Relaxed structures: Ba2SrTi3O9

In Ba2SrTi3O9, every Ti atom was replaced by Zr or Hf. Each began in the structure of Ba2SrTi3O9, and the atoms and the lattice relaxed within its symmetry.

Ba2SrZr3O9 (Cmmm), relaxed in PBEsol (GPAW):
{"group": "Cmmm", "cell": {"a": 5.888, "b": 17.644, "c": 4.161}, "sites": [["Ba", "4i", 0, 0.3339, 0], ["O", "2b", 0, 0.5, 0], ["O", "4f", 0.25, 0.25, 0.5], ["O", "4i", 0, 0.1633, 0], ["O", "8q", 0.2476, 0.0821, 0.5], ["Sr", "2a", 0, 0, 0], ["Zr", "2c", 0, 0.5, 0.5], ["Zr", "4j", 0, 0.1656, 0.5]]}

Ba2SrHf3O9 (Cmmm), relaxed in PBEsol (GPAW):
{"group": "Cmmm", "cell": {"a": 5.873, "b": 17.6, "c": 4.15}, "sites": [["Ba", "4i", 0, 0.3338, 0], ["Hf", "2c", 0, 0.5, 0.5], ["Hf", "4j", 0, 0.1657, 0.5], ["O", "2b", 0, 0.5, 0], ["O", "4f", 0.25, 0.25, 0.5], ["O", "4i", 0, 0.1637, 0], ["O", "8q", 0.2475, 0.0821, 0.5], ["Sr", "2a", 0, 0, 0]]}

Ba2SrHf3O9 (Amm2), held on the lattice of Ba2SrTi3O9, relaxed in PBEsol (GPAW):
{"group": "Amm2", "cell": {"a": 3.943, "b": 5.617, "c": 16.868}, "sites": [["Ba", "2a", 0, 0, 0.0023], ["Ba", "2a", 0, 0, 0.3336], ["Hf", "2b", 0.5, 0, 0.168], ["Hf", "2b", 0.5, 0, 0.5021], ["Hf", "2b", 0.5, 0, 0.8339], ["O", "2a", 0, 0, 0.1681], ["O", "2a", 0, 0, 0.5065], ["O", "2a", 0, 0, 0.8298], ["O", "4e", 0.5, 0.246, 0.7496], ["O", "4e", 0.5, 0.2462, 0.5863], ["O", "4e", 0.5, 0.2499, 0.418], ["Sr", "2a", 0, 0, 0.668]]}
